Computed properties of IrCuAl3 (P3m1)

IrCuAl3 was modelled from IrAgAl3 (P3m1; itself made from Pt2Al3 by substitution) by replacing Ag by Cu.

VASP relaxed the cell in PBE, with PBE PAW potentials (Al, Cu, Ir), a 500 eV cutoff, Gaussian smearing of 0.1 eV. A copy was also relaxed with the machine-learned potential MACE-MPA-0.

Computing times, on virtual CPUs of a shared server
Method | k-points | One run
PBE (VASP) | 9×9×7 | 85 s on 1 CPU
MACE-MPA-0 | n/a | under 1 s on 1 CPU
One run is the wall time to compute the 5-atom cell from scratch, at fixed geometry with those k-points, plus any analysis of its bands, orbitals and charges, which differs between methods.

The density of states is a broadened average over interpolated bands, and can be 20% or more from the value at the Fermi level itself.

The crystal is trigonal (P3m1). Its primitive cell in POSCAR format:
IrCuAl3
1.0
4.2154 0 0
-2.1077 3.6507 0
0 0 5.0718
Al Cu Ir
3 1 1
Direct
0 0 0.957
0.3333 0.6667 0.6525
0.6667 0.3333 0.3658
0.3333 0.6667 0.1617
0.6667 0.3333 0.863

At 0 K, MACE-MPA-0 finds no imaginary vibration in a supercell of 40 atoms.

Formation energy (eV/atom): PBE gives −0.596, MACE-MPA-0 gives −0.585
Volume per atom (Å³): PBE gives 15.61, MACE-MPA-0 gives 15.46
Bulk modulus (GPa): MACE-MPA-0 gives 142
Density of states at E_F (states/eV per atom): PBE gives 0.21

It has no band gap in PBE.